Relaxed structures: ZnSnO3

A uniaxial stress strained ZnSnO3 along [0001]. Positive strain is tensile. The atoms and the rest of the lattice relaxed, so that the only stress is the imposed one.

ZnSnO3 (R-3), -1% uniaxial strain along [0001], relaxed in r2SCAN (VASP):
{"group": "R-3", "cell": {"a": 5.322, "c": 13.935}, "sites": [["O", "18f", 0.0073, 0.3057, 0.7515], ["Sn", "6c", 0, 0, 0.1492], ["Zn", "6c", 0, 0, 0.3652]]}

ZnSnO3 (R-3), -0.5% uniaxial strain along [0001], relaxed in r2SCAN (VASP):
{"group": "R-3", "cell": {"a": 5.316, "c": 14.005}, "sites": [["O", "18f", 0.0073, 0.7016, 0.7517], ["Sn", "6c", 0, 0, 0.1494], ["Zn", "6c", 0, 0, 0.365]]}

ZnSnO3 (R-3), -0.5% uniaxial strain along [0001], relaxed in PBEsol (VASP):
{"group": "R-3", "cell": {"a": 5.321, "c": 13.972}, "sites": [["O", "18f", 0.0065, 0.3046, 0.7511], ["Sn", "6c", 0, 0, 0.1488], ["Zn", "6c", 0, 0, 0.3651]]}

ZnSnO3 (R-3), +0.5% uniaxial strain along [0001], relaxed in r2SCAN (VASP):
{"group": "R-3", "cell": {"a": 5.304, "c": 14.146}, "sites": [["O", "18f", 0.0073, 0.7014, 0.7519], ["Sn", "6c", 0, 0, 0.1498], ["Zn", "6c", 0, 0, 0.3643]]}

ZnSnO3 (R-3), +0.5% uniaxial strain along [0001], relaxed in PBEsol (VASP):
{"group": "R-3", "cell": {"a": 5.309, "c": 14.112}, "sites": [["O", "18f", 0.0065, 0.3047, 0.7513], ["Sn", "6c", 0, 0, 0.1492], ["Zn", "6c", 0, 0, 0.3644]]}

ZnSnO3 (R-3), +1% uniaxial strain along [0001], relaxed in r2SCAN (VASP):
{"group": "R-3", "cell": {"a": 5.298, "c": 14.216}, "sites": [["O", "18f", 0.0073, 0.306, 0.752], ["Sn", "6c", 0, 0, 0.15], ["Zn", "6c", 0, 0, 0.3639]]}

ZnSnO3 (R-3), +1% uniaxial strain along [0001], relaxed in PBEsol (VASP):
{"group": "R-3", "cell": {"a": 5.303, "c": 14.182}, "sites": [["O", "18f", 0.0065, 0.3048, 0.7514], ["Sn", "6c", 0, 0, 0.1494], ["Zn", "6c", 0, 0, 0.3641]]}

ZnSnO3 (R-3), +1% uniaxial strain along [0001], other dimensions held, relaxed in r2SCAN (VASP):
{"group": "R-3", "cell": {"a": 5.31, "c": 14.216}, "sites": [["O", "18f", 0.0075, 0.3062, 0.7521], ["Sn", "6c", 0, 0, 0.1501], ["Zn", "6c", 0, 0, 0.3643]]}

ZnSnO3 (R-3), +1% uniaxial strain along [0001], other dimensions held, relaxed in PBEsol (VASP):
{"group": "R-3", "cell": {"a": 5.315, "c": 14.182}, "sites": [["O", "18f", 0.0067, 0.7017, 0.7515], ["Sn", "6c", 0, 0, 0.1495], ["Zn", "6c", 0, 0, 0.3644]]}
